Relaxed structures: In2PSb

A uniaxial stress strained In2PSb along [0001]. Positive strain is tensile. The atoms and the rest of the lattice relaxed, so that the only stress is the imposed one.

In2PSb (P3m1), +0.5% uniaxial strain along [0001], relaxed in PBE (VASP):
{"group": "P3m1", "cell": {"a": 4.436, "c": 7.365}, "sites": [["In", "1a", 0, 0, 0.9765], ["In", "1b", "1/3", "2/3", 0.5202], ["P", "1a", 0, 0, 0.6241], ["Sb", "1b", "1/3", "2/3", 0.1292]]}

In2PSb (P3m1), +1% uniaxial strain along [0001], relaxed in PBE (VASP):
{"group": "P3m1", "cell": {"a": 4.431, "c": 7.402}, "sites": [["In", "1a", 0, 0, 0.976], ["In", "1b", "1/3", "2/3", 0.5198], ["P", "1a", 0, 0, 0.6246], ["Sb", "1b", "1/3", "2/3", 0.1296]]}

In2PSb (P3m1), +1.5% uniaxial strain along [0001], relaxed in PBE (VASP):
{"group": "P3m1", "cell": {"a": 4.426, "c": 7.438}, "sites": [["In", "1a", 0, 0, 0.9755], ["In", "1b", "1/3", "2/3", 0.5195], ["P", "1a", 0, 0, 0.6251], ["Sb", "1b", "1/3", "2/3", 0.1299]]}

In2PSb (P3m1), +1.5% uniaxial strain along [0001], other dimensions held, relaxed in PBE (VASP):
{"group": "P3m1", "cell": {"a": 4.44, "c": 7.438}, "sites": [["In", "1a", 0, 0, 0.9758], ["In", "1b", "1/3", "2/3", 0.5197], ["P", "1a", 0, 0, 0.625], ["Sb", "1b", "1/3", "2/3", 0.1295]]}
